Relaxed structures: In5As3Sb2

Films of In5As3Sb2 were cut with (001) or (100) faces. Each has the bulk's composition, and bare surfaces. Indices refer to the conventional cell of the ordered crystal (C2/m). On the cubic axes of the simpler crystal in which As and Sb aren't told apart, (001) is of the type {210} and (100) is of the type {310}. The in-plane lattice was held at the bulk's, and all atoms relaxed.

The (001) surface of In5As3Sb2 (C2/m), 13.1 Å film, relaxed in PBEsol:
20
Lattice="7.0553 -0.0001 0 -2.3911 5.2937 0 0 0 24.9376" pbc="T T F"
Sb 4.729 2.136 6.171
In 3.42 4.732 6.769
In -0.582 2.924 8.278
As 0.737 0.333 8.449
In 3.266 1.475 8.628
As 1.833 4.015 8.89
In 3.904 4.95 10.637
As 5.116 2.311 10.665
In 0.535 3.429 11.459
Sb 2.084 0.941 11.633
Sb 2.796 4.45 13.305
In 4.345 1.962 13.478
In 0.976 0.441 14.301
As -0.236 3.08 14.272
As 3.047 1.376 16.048
In 1.614 3.916 16.31
As 4.143 5.058 16.489
In 5.462 2.467 16.66
In 1.46 0.659 18.168
Sb 0.151 3.255 18.767

The (100) surface of In5As3Sb2 (C2/m), 9.3 Å film, relaxed in PBEsol:
20
Lattice="5.8087 0 0 0 9.1089 0 0 0 21.6927" pbc="T T F"
As 2.904 4.463 5.902
In 0 4.269 6.338
In 2.904 6.635 7.458
Sb 0 6.69 8.058
As 2.904 0.208 8.303
In 2.904 3.218 8.33
In 0 0.304 9.029
Sb 0 3.133 9.163
As 2.904 5.603 10.117
In 2.904 8.31 10.84
In 0 5.653 10.852
As 0 8.36 11.575
Sb 2.904 1.721 12.53
In 2.904 4.55 12.663
In 0 1.635 13.363
As 0 4.645 13.389
Sb 2.904 7.272 13.634
In 0 7.328 14.234
In 2.904 0.585 15.354
As 0 0.391 15.791
